Computed properties of EuAg2Au3 (P6/mmm)

This crystal was built from EuAu5 (P6/mmm) by replacing 40% of the Au by Ag in an ordered pattern.

The geometry is from PBEsol (VASP, 500 eV cutoff) under symmetry constraints. Single-point runs followed with r2SCAN (VASP). Values from the machine-learned potential MACE-MPA-0 follow a separate relaxation.

Computing times, on virtual CPUs of a shared server
Method | k-points | One run
PBEsol (VASP) | 8×8×8 | 2.5 min on 4 CPUs
r2SCAN (VASP) | 8×8×8 | 63 min on 2 CPUs
MACE-MPA-0 | n/a | under 1 s on 1 CPU
One run is the wall time to compute the 6-atom cell from scratch, at fixed geometry with those k-points, plus any analysis of its bands, orbitals and charges, which differs between methods.

The density of states is a broadened average over interpolated bands, and can be 20% or more from the value at the Fermi level itself. The orbitals' densities at the program's own Fermi level add up to more than the PBEsol density of states. Two such values in three are over 10% too low, and some by half. PBEsol: Without U the 4f levels lie too near the Fermi level. r2SCAN: Without U the 4f levels lie too near the Fermi level. The spins were started parallel, and another order may lie lower. The k-mesh alone can make changes of about 3% in the density of states, so its trend here is hardly resolved.

{"space_group": "P6/mmm (No. 191)", "abc_angstrom": [5.535, 5.535, 4.581], "angles": [90, 90, 120], "sites": [["Eu", "1a", 0, 0, 0], ["Ag", "2c", 0.3333, 0.6667, 0], ["Au", "3g", 0, 0.5, 0.5]]}

Property | PBEsol | MACE-MPA-0 | r2SCAN
Formation energy (eV/atom) | −0.345 | −0.347 | n/a
Spin moment per atom (μB) | 1.17 | n/a | 1.19
Volume per atom (Å³) | 20.25 | 21.74 | n/a
Bulk modulus (GPa) | n/a | 78 | n/a
Density of states within 0.4 eV of E_F (states/eV per atom) | 0.99 | n/a | 0.89

It has no band gap in PBEsol.

At 0 K, MACE-MPA-0 finds it unstable, with imaginary vibration at the zone centre (down to 30i cm⁻¹). Its PBEsol energy of mixing from EuAu5 and EuAg5 in the P6/mmm structure is −13 meV/atom.